Relaxed structures: InGa4AsSb4

In InGa4AsSb4, every Ga atom was replaced by B or Al. Each began in the structure of InGa4AsSb4, and the atoms and the lattice relaxed within its symmetry.

InAl4AsSb4 (R3m), held on the lattice of InGa4AsSb4, relaxed in PBE (VASP):
{"group": "R3m", "cell": {"a": 4.393, "c": 53.927}, "sites": [["Al", "3a", 0, 0, 0.1976], ["Al", "3a", 0, 0, 0.5978], ["Al", "3a", 0, 0, 0.8052], ["Al", "3a", 0, 0, 0.998], ["As", "3a", 0, 0, 0.1513], ["In", "3a", 0, 0, 0.4009], ["Sb", "3a", 0, 0, 0.3481], ["Sb", "3a", 0, 0, 0.5478], ["Sb", "3a", 0, 0, 0.7553], ["Sb", "3a", 0, 0, 0.948]]}
